Relaxed structures: CdScPdNi

The Cd and Sc atoms of CdScPdNi were arranged in different patterns on the sites that they share. All patterns used one cell of 16 atoms with 8 of these sites, and the atoms and the lattice relaxed.

CdScPdNi (F-43m), relaxed in r2SCAN (VASP):
{"group": "F-43m", "cell": {"a": 6.381}, "sites": [["Cd", "4b", 0, 0, 0.5], ["Ni", "4c", 0.25, 0.25, 0.25], ["Pd", "4d", 0.25, 0.25, 0.75], ["Sc", "4a", 0, 0, 0]]}

CdScPdNi (P42/mmc), relaxed in r2SCAN (VASP):
{"group": "P4_2/mmc", "cell": {"a": 4.468, "c": 6.522}, "sites": [["Cd", "2e", 0, 0, 0.25], ["Ni", "2c", 0, 0.5, 0], ["Pd", "2d", 0, 0.5, 0.5], ["Sc", "2f", 0.5, 0.5, 0.25]]}

CdScPdNi (P42/mmc), relaxed in PBEsol (VASP):
{"group": "P4_2/mmc", "cell": {"a": 4.429, "c": 6.469}, "sites": [["Cd", "2e", 0, 0, 0.25], ["Ni", "2c", 0, 0.5, 0], ["Pd", "2d", 0, 0.5, 0.5], ["Sc", "2f", 0.5, 0.5, 0.25]]}

CdScPdNi (P-43m), relaxed in PBEsol (VASP):
{"group": "P-43m", "cell": {"a": 6.345}, "sites": [["Cd", "1b", 0.5, 0.5, 0.5], ["Cd", "3c", 0, 0.5, 0.5], ["Ni", "4e", 0.2454, 0.2454, 0.7546], ["Pd", "4e", 0.2454, 0.2454, 0.2454], ["Sc", "1a", 0, 0, 0], ["Sc", "3d", 0, 0, 0.5]]}

CdScPdNi (P4/nmm), relaxed in r2SCAN (VASP):
{"group": "P4/nmm", "origin": 2, "cell": {"a": 4.705, "c": 5.912}, "sites": [["Cd", "2b", 0.25, 0.75, 0.5], ["Ni", "2c", 0.25, 0.25, 0.25], ["Pd", "2c", 0.25, 0.25, 0.7559], ["Sc", "2a", 0.25, 0.75, 0]]}

CdScPdNi (P4/nmm), relaxed in PBEsol (VASP):
{"group": "P4/nmm", "origin": 2, "cell": {"a": 4.672, "c": 5.844}, "sites": [["Cd", "2b", 0.25, 0.75, 0.5], ["Ni", "2c", 0.25, 0.25, 0.2495], ["Pd", "2c", 0.25, 0.25, 0.7557], ["Sc", "2a", 0.25, 0.75, 0]]}
